Relaxed structures: YNbO4

In YNbO4, a fraction x of the Nb atoms was replaced by Ta. Every composition used one cell of 12 atoms with 2 of these sites, and the atoms and the lattice relaxed.

Y2TaNbO8 (P1), relaxed in PBE:
12
Lattice="5.219 0.0019 0.0647 0.0018 5.221 0.008 -0.8318 0.0079 5.363" pbc="T T T"
Ta 3.698 2.917 0.26
O 0.154 1.56 0.391
O 2.136 4.071 1.128
O 2.582 1.354 1.305
O 4.266 3.267 2.131
Y 1.041 2.522 2.502
Y 3.354 5.123 2.947
O 0.134 0.657 3.308
O 1.814 3.951 4.126
O 2.266 1.462 4.303
O 4.23 4.178 5.039
Nb 0.658 0.321 5.172
